Relaxed structures: Rh5Co8Ni3

The amount of Pt in Rh5Co8Ni3 was varied, by putting it in place of one Co atom (site 1 of 8) in cells of 48 and 16 atoms. In each cell the atoms and the lattice relaxed.

Pt substituting for Co (site 1 of 8) in Rh5Co8Ni3 (P3m1), 4.17% Pt, spin-polarized, relaxed in PBEsol:
{"group": "P31m", "cell": {"a": 4.461, "c": 32.615}, "sites": [["Co", "1a", 0, 0, 0.1503], ["Co", "1a", 0, 0, 0.4159], ["Co", "1a", 0, 0, 0.7811], ["Co", "2b", "1/3", "2/3", 0.1502], ["Co", "2b", "1/3", "2/3", 0.4159], ["Co", "2b", "1/3", "2/3", 0.781], ["Co", "2b", "1/3", "2/3", 0.9011], ["Co", "3c", 0, 0.3323, 0.0918], ["Co", "3c", 0, 0.3333, 0.474], ["Co", "3c", 0, 0.3333, 0.5934], ["Co", "3c", 0, 0.3406, 0.8397], ["Ni", "1a", 0, 0, 0.534], ["Ni", "2b", "1/3", "2/3", 0.5341], ["Ni", "3c", 0, 0.333, 0.7218], ["Ni", "3c", 0, 0.3442, 0.9631], ["Pt", "1a", 0, 0, 0.9014], ["Rh", "1a", 0, 0, 0.0273], ["Rh", "1a", 0, 0, 0.2831], ["Rh", "1a", 0, 0, 0.6566], ["Rh", "2b", "1/3", "2/3", 0.0282], ["Rh", "2b", "1/3", "2/3", 0.2831], ["Rh", "2b", "1/3", "2/3", 0.6567], ["Rh", "3c", 0, 0.3333, 0.3521], ["Rh", "3c", 0, 0.3333, 0.214]]}

Pt substituting for Co (site 1 of 8) in Rh5Co8Ni3 (P3m1), 12.5% Pt, spin-polarized, relaxed in PBEsol:
16
Lattice="2.5952 0 0 -1.2976 2.2475 0 0 0 32.7747" pbc="T T T"
Ni 0 1.498 1.057
Pt 1.298 0.749 3.243
Co 0 1.498 5.403
Co 1.298 0.749 7.283
Ni 0 1.498 9.214
Rh 1.298 0.749 11.331
Co 0 1.498 13.389
Ni 1.298 0.749 15.313
Co 0 1.498 17.26
Co 1.298 0.749 19.15
Rh 0 1.498 21.218
Rh 1.298 0.749 23.459
Rh 0 1.498 25.698
Co 1.298 0.749 27.768
Co 0 1.498 29.668
Rh 1.298 0.749 31.743
